Relaxed structures: Ti5Co11

Biaxial strain was applied to Ti5Co11 in the (100) plane. Positive strain is tensile. The atoms and the rest of the lattice relaxed, so that the only stress is the imposed one.

Ti5Co11 (P4mm), -0.8% biaxial strain in the (100) plane, spin-polarized, relaxed in PBEsol (VASP):
{"group": "Pmm2", "cell": {"a": 3.596, "b": 3.661, "c": 13.895}, "sites": [["Co", "1a", 0, 0, 0.3742], ["Co", "1a", 0, 0, 0.6208], ["Co", "1b", 0, 0.5, 0.0067], ["Co", "1b", 0, 0.5, 0.252], ["Co", "1b", 0, 0.5, 0.4984], ["Co", "1b", 0, 0.5, 0.743], ["Co", "1c", 0.5, 0, 0.0068], ["Co", "1c", 0.5, 0, 0.2522], ["Co", "1c", 0.5, 0, 0.4983], ["Co", "1c", 0.5, 0, 0.7432], ["Co", "1d", 0.5, 0.5, 0.1297], ["Ti", "1a", 0, 0, 0.1271], ["Ti", "1a", 0, 0, 0.894], ["Ti", "1d", 0.5, 0.5, 0.3777], ["Ti", "1d", 0.5, 0.5, 0.6207], ["Ti", "1d", 0.5, 0.5, 0.8554]]}

Ti5Co11 (P4mm), +0.8% biaxial strain in the (100) plane, spin-polarized, relaxed in PBEsol (VASP):
{"group": "Pmm2", "cell": {"a": 3.589, "b": 3.654, "c": 14.119}, "sites": [["Co", "1a", 0, 0, 0.3793], ["Co", "1a", 0, 0, 0.626], ["Co", "1b", 0, 0.5, 0.2574], ["Co", "1b", 0, 0.5, 0.5014], ["Co", "1b", 0, 0.5, 0.7479], ["Co", "1b", 0, 0.5, 0.9932], ["Co", "1c", 0.5, 0, 0.2572], ["Co", "1c", 0.5, 0, 0.5015], ["Co", "1c", 0.5, 0, 0.7478], ["Co", "1c", 0.5, 0, 0.9931], ["Co", "1d", 0.5, 0.5, 0.8703], ["Ti", "1a", 0, 0, 0.1044], ["Ti", "1a", 0, 0, 0.8733], ["Ti", "1d", 0.5, 0.5, 0.1464], ["Ti", "1d", 0.5, 0.5, 0.3793], ["Ti", "1d", 0.5, 0.5, 0.6216]]}

Ti5Co11 (P4mm), +1.6% biaxial strain in the (100) plane, spin-polarized, relaxed in PBEsol (VASP):
{"group": "Pmm2", "cell": {"a": 3.554, "b": 3.683, "c": 14.231}, "sites": [["Co", "1a", 0, 0, 0.3792], ["Co", "1a", 0, 0, 0.626], ["Co", "1b", 0, 0.5, 0.2576], ["Co", "1b", 0, 0.5, 0.5013], ["Co", "1b", 0, 0.5, 0.7479], ["Co", "1b", 0, 0.5, 0.9933], ["Co", "1c", 0.5, 0, 0.2572], ["Co", "1c", 0.5, 0, 0.5015], ["Co", "1c", 0.5, 0, 0.7477], ["Co", "1c", 0.5, 0, 0.9931], ["Co", "1d", 0.5, 0.5, 0.8704], ["Ti", "1a", 0, 0, 0.1038], ["Ti", "1a", 0, 0, 0.8735], ["Ti", "1d", 0.5, 0.5, 0.1471], ["Ti", "1d", 0.5, 0.5, 0.3793], ["Ti", "1d", 0.5, 0.5, 0.6213]]}

Ti5Co11 (P4mm), +1.6% biaxial strain in the (100) plane, other dimensions held, spin-polarized, relaxed in PBEsol (VASP):
{"group": "Pmm2", "cell": {"a": 3.625, "b": 3.683, "c": 14.231}, "sites": [["Co", "1a", 0, 0, 0.3795], ["Co", "1a", 0, 0, 0.626], ["Co", "1b", 0, 0.5, 0.2576], ["Co", "1b", 0, 0.5, 0.5013], ["Co", "1b", 0, 0.5, 0.7478], ["Co", "1b", 0, 0.5, 0.9931], ["Co", "1c", 0.5, 0, 0.2574], ["Co", "1c", 0.5, 0, 0.5014], ["Co", "1c", 0.5, 0, 0.7477], ["Co", "1c", 0.5, 0, 0.993], ["Co", "1d", 0.5, 0.5, 0.8701], ["Ti", "1a", 0, 0, 0.1032], ["Ti", "1a", 0, 0, 0.8735], ["Ti", "1d", 0.5, 0.5, 0.1477], ["Ti", "1d", 0.5, 0.5, 0.3792], ["Ti", "1d", 0.5, 0.5, 0.6213]]}
